Relaxed structures: CoNi4Cu5

Biaxial strain was applied to CoNi4Cu5 in the (0001) plane. Positive strain is tensile. The atoms and the rest of the lattice relaxed, so that the only stress is the imposed one.

CoNi4Cu5 (P-6m2), -3% biaxial strain in the (0001) plane, spin-polarized, relaxed in PBEsol (VASP):
{"group": "P-6m2", "cell": {"a": 2.392, "c": 20.931}, "sites": [["Co", "1f", "2/3", "1/3", 0.5], ["Cu", "1a", 0, 0, 0], ["Cu", "2g", 0, 0, 0.1993], ["Cu", "2g", 0, 0, 0.3988], ["Ni", "2i", "2/3", "1/3", 0.0997], ["Ni", "2i", "2/3", "1/3", 0.2991]]}

CoNi4Cu5 (P-6m2), -1.5% biaxial strain in the (0001) plane, spin-polarized, relaxed in PBEsol (VASP):
{"group": "P-6m2", "cell": {"a": 2.429, "c": 20.74}, "sites": [["Co", "1f", "2/3", "1/3", 0.5], ["Cu", "1a", 0, 0, 0], ["Cu", "2g", 0, 0, 0.1994], ["Cu", "2g", 0, 0, 0.3989], ["Ni", "2i", "2/3", "1/3", 0.0997], ["Ni", "2i", "2/3", "1/3", 0.2991]]}

CoNi4Cu5 (P-6m2), +1.5% biaxial strain in the (0001) plane, spin-polarized, relaxed in PBEsol (VASP):
{"group": "P-6m2", "cell": {"a": 2.503, "c": 20.352}, "sites": [["Co", "1f", "2/3", "1/3", 0.5], ["Cu", "1a", 0, 0, 0], ["Cu", "2g", 0, 0, 0.1994], ["Cu", "2g", 0, 0, 0.399], ["Ni", "2i", "2/3", "1/3", 0.0997], ["Ni", "2i", "2/3", "1/3", 0.2992]]}

CoNi4Cu5 (P-6m2), +3% biaxial strain in the (0001) plane, spin-polarized, relaxed in PBEsol (VASP):
{"group": "P-6m2", "cell": {"a": 2.54, "c": 20.155}, "sites": [["Co", "1f", "2/3", "1/3", 0.5], ["Cu", "1a", 0, 0, 0], ["Cu", "2g", 0, 0, 0.1995], ["Cu", "2g", 0, 0, 0.399], ["Ni", "2i", "2/3", "1/3", 0.0998], ["Ni", "2i", "2/3", "1/3", 0.2992]]}

CoNi4Cu5 (P-6m2), +3% biaxial strain in the (0001) plane, other dimensions held, spin-polarized, relaxed in PBEsol (VASP):
{"group": "P-6m2", "cell": {"a": 2.54, "c": 20.547}, "sites": [["Co", "1f", "2/3", "1/3", 0.5], ["Cu", "1a", 0, 0, 0], ["Cu", "2g", 0, 0, 0.1994], ["Cu", "2g", 0, 0, 0.3989], ["Ni", "2i", "2/3", "1/3", 0.0997], ["Ni", "2i", "2/3", "1/3", 0.2991]]}
